Relaxed structures: V3Ge

In V3Ge, one Ge atom in 8 was replaced by Al, Si or In. All runs used one cell of 32 atoms, in which the atoms and the lattice relaxed.

Al substituting for Ge in V3Ge (Pm-3n), 1 in 8, relaxed in PBEsol (VASP):
{"group": "Im-3", "cell": {"a": 9.424}, "sites": [["Al", "2a", 0, 0, 0], ["Ge", "6b", 0, 0, 0.5], ["Ge", "8c", 0.25, 0.25, 0.25], ["V", "24g", 0, 0.2492, 0.3748], ["V", "24g", 0, 0.2519, 0.1251]]}

Si substituting for Ge in V3Ge (Pm-3n), 1 in 8, relaxed in PBEsol (VASP):
{"group": "Im-3", "cell": {"a": 9.399}, "sites": [["Ge", "6b", 0, 0, 0.5], ["Ge", "8c", 0.25, 0.25, 0.25], ["Si", "2a", 0, 0, 0], ["V", "24g", 0, 0.2466, 0.1237], ["V", "24g", 0, 0.2501, 0.376]]}

In substituting for Ge in V3Ge (Pm-3n), 1 in 8, relaxed in PBEsol (VASP):
{"group": "Im-3", "cell": {"a": 9.465}, "sites": [["Ge", "6b", 0, 0, 0.5], ["Ge", "8c", 0.25, 0.25, 0.25], ["In", "2a", 0, 0, 0], ["V", "24g", 0, 0.2485, 0.3738], ["V", "24g", 0, 0.2594, 0.127]]}
